Crystal record: Co3NiSb12 (R-3)

The starting structure is Materials Project mp-1226458.

VASP relaxed the atoms and the lattice in PBE, with PBE PAW potentials (Co, Ni_pv, Sb), a 520 eV cutoff, Gaussian smearing of 0.1 eV and 4×4×4 k-points along the computed cell's own vectors. The spins are collinear and spin–orbit coupling is left out, so no moment has an orbital part. An atom's moment is the part within a sphere round it, so the atoms' moments needn't add up to the cell's.

Computing times, on virtual CPUs of a shared Intel Xeon server
Method | k-points | Work | Runs | Total CPU time
PBE (VASP) | 4×4×4 | 1 cell of 16 atoms, relaxed | 4 | 1.9 h
A total includes any relaxation, mostly from another method's geometry, and further runs for band edges, spin states, other properties or references, whose cells and meshes can differ.

The PBE formation energy is against the pure elements, each relaxed by the same method, and has no fitted corrections. In a test on known compounds, such values lay typically 0.05 eV per atom from measured enthalpies, and over 0.18 in one case of ten. It doesn't show whether the crystal is stable against other compounds.

The crystal is trigonal (R-3). Its 16-atom cell in extended XYZ format, in Å:
16
Lattice="6.4702 3.7355 2.6367 -6.4702 3.7355 2.6367 0 -7.4711 2.6367" pbc="T T T"
Co 0 -3.736 1.318
Co 3.235 1.868 1.318
Co -3.235 1.868 1.318
Ni 0 0 3.955
Sb 4.321 1.3 3.548
Sb -4.321 -1.3 4.362
Sb -2.191 -0.054 2.597
Sb 2.191 0.054 5.313
Sb -1.034 -4.392 3.548
Sb 1.034 4.392 4.362
Sb 1.048 1.925 2.597
Sb -1.048 -1.925 5.313
Sb -3.286 3.092 3.548
Sb 3.286 -3.092 4.362
Sb 1.143 -1.87 2.597
Sb -1.143 1.87 5.313

Spin moments in μB, in the same order of atoms:
PBE: 0.00 0.00 0.00 0.00 0.00 0.00 0.00 0.00 0.00 0.00 0.00 0.00 0.00 0.00 0.00 0.00

Net spin moment of the 16-atom cell: PBE gives 0.00 μB
Formation energy: PBE gives −0.174 eV/atom
Volume: PBE gives 23.90 Å³ per atom

In PBE the state given has no atom with a moment of 0.1 μB or more, and no gap or one of under 0.1 eV. Its spins started with sizes of 2.5 μB on Co and 1.5 μB on Ni. The crystal was first relaxed from a start with parallel spins, and two other patterns of signs were then tried at that geometry. Both ended with much the same moments as the first. An order that wasn't tried may lie lower. The relaxation kept the symmetry of the atoms and their starting spins. Any distortions of under 0.02 Å were then averaged out.